Magnetic moments of Tm5Ni2In4 (Pbam)

The starting structure is Materials Project mp-1191271.

Method
VASP relaxed the atoms and the lattice in PBE, with PBE PAW potentials (Ni_pv, In_d, Tm_3), a 520 eV cutoff, Gaussian smearing of 0.1 eV and 3×2×8 k-points along the computed cell's own vectors. The spins are collinear and spin–orbit coupling is left out, so no moment has an orbital part. An atom's moment is the part within a sphere round it, so the atoms' moments needn't add up to the cell's.

Computing times, on virtual CPUs of a shared Intel Xeon server
Method | k-points | Work | Runs | Total CPU time
PBE (VASP) | 3×2×8 | 1 cell of 22 atoms, relaxed | 5 | 13 h
A total includes any relaxation, mostly from another method's geometry, and further runs for band edges, spin states, other properties or references, whose cells and meshes can differ.

The 4f electrons of Tm are frozen in the core, as in Tm³⁺, so no computed moment includes theirs. By Hund's rules the free ion has 7 μB, from spin and orbit together, and a crystal's field can lower that. The PBE formation energy is against the pure elements, each relaxed by the same method, and has no fitted corrections. In a test on known compounds, such values lay typically 0.05 eV per atom from measured enthalpies, and over 0.18 in one case of ten. It doesn't show whether the crystal is stable against other compounds.

Structure
The crystal is orthorhombic, Pbam (No. 55), with a = 7.911 Å, b = 17.700 Å, c = 3.569 Å. These and the sites are of the conventional cell, and the computed one has 22 atoms.

Element | Site | Position | Spin moment in PBE, without the 4f electrons of Tm (μB)
Ni | 4h | 0.0249, 0.3036, 1/2 | 0.00
In | 4h | 0.2939, 0.0681, 1/2 | 0.00
In | 4h | 0.4264, 0.3485, 1/2 | 0.00
Tm | 2a | 0, 0, 0 | 0.00
Tm | 4g | 0.2454, 0.2212, 0 | 0.00
Tm | 4g | 0.1152, 0.4113, 0 | 0.00

Results
Property | Method and value
Net spin moment of the 22-atom cell, without the 4f electrons of Tm | PBE gives 0.00 μB
Formation energy | PBE gives −0.531 eV/atom
Volume | PBE gives 22.71 Å³ per atom

In PBE the state given has no atom with a moment of 0.1 μB or more, and no gap or one of under 0.1 eV. Its spins started with sizes of 1.5 μB on Ni. The crystal was first relaxed from a start with parallel spins, and two other patterns of signs were then tried at that geometry. Both ended with much the same moments as the first. An order that wasn't tried may lie lower. The relaxation kept the symmetry of the atoms and their starting spins. Any distortions of under 0.02 Å were then averaged out.

Experiment
The measured lattice constant c is 3.5405 Å at 295 K (Szytuła et al., 2014), while PBE gives 3.569 Å. The measured lattice constant a is 7.8337 Å at 295 K (Szytuła et al., 2014), while PBE gives 7.911 Å. The measured lattice constant b is 17.6545 Å at 295 K (Szytuła et al., 2014), while PBE gives 17.700 Å. The measured ordered moment of Tm is 5.4 μB at 2 K (Szytuła et al., 2014; it includes the orbital moment).